Orthorhombic Mn2Fe10CoNi from first principles

This crystal was modelled from MnFe5Ni (I4mm; itself made from Fe by substitution) by replacing 50% of the Ni by Co in an ordered pattern.

VASP relaxed the cell in PBEsol, with PBE PAW potentials (Mn_pv, Fe, Co, Ni), a 500 eV cutoff, Gaussian smearing of 0.1 eV. That geometry also served for r2SCAN (VASP). A copy was also relaxed with the machine-learned potential MACE-MPA-0.

Computing times, on virtual CPUs of a shared Intel Xeon server
Method | k-points | One run
PBEsol (VASP) | 9×9×9 | 12 min on 16 CPUs
r2SCAN (VASP) | 9×9×9 | 28 min on 16 CPUs
MACE-MPA-0 | n/a | under 1 s on 1 CPU
One run is the wall time to compute the 14-atom cell from scratch, at fixed geometry with those k-points, plus any analysis of its bands, orbitals and charges, which differs between methods.

The formation energy's elemental references include antiferromagnetic fcc Mn. The spins were started parallel, and another order may lie lower.

Property | Method and value
Formation energy (eV/atom) | MACE-MPA-0 gives 0.056
Spin moment per atom (μB) | r2SCAN gives 2.44
Volume per atom (Å³) | MACE-MPA-0 gives 11.39
Bulk modulus (GPa) | MACE-MPA-0 gives 127

The force field MEAM disagrees on the bulk modulus, giving 171 GPa.

At 0 K, MACE-MPA-0 finds no imaginary vibration in a supercell of 56 atoms. In PBEsol it is unstable against its elements.

The crystal is orthorhombic (Amm2). Its primitive cell in POSCAR format:
Mn2Fe10CoNi
1.0
-2.4271 2.4271 0
-2.4285 -2.4285 0
1.2142 1.2142 12.6544
Mn Fe Co Ni
2 10 1 1
Direct
0 0.4291 0.8582
0.5 0.9291 0.8583
0 0.9979 0.9958
0.5 0.4977 0.9955
0.5 0.3614 0.7228
0 0.8614 0.7229
0 0.2868 0.5736
0.5 0.787 0.574
0.5 0.2115 0.4229
0 0.7115 0.4229
0.5 0.0719 0.1437
0 0.5719 0.1438
0 0.1415 0.283
0.5 0.6414 0.2828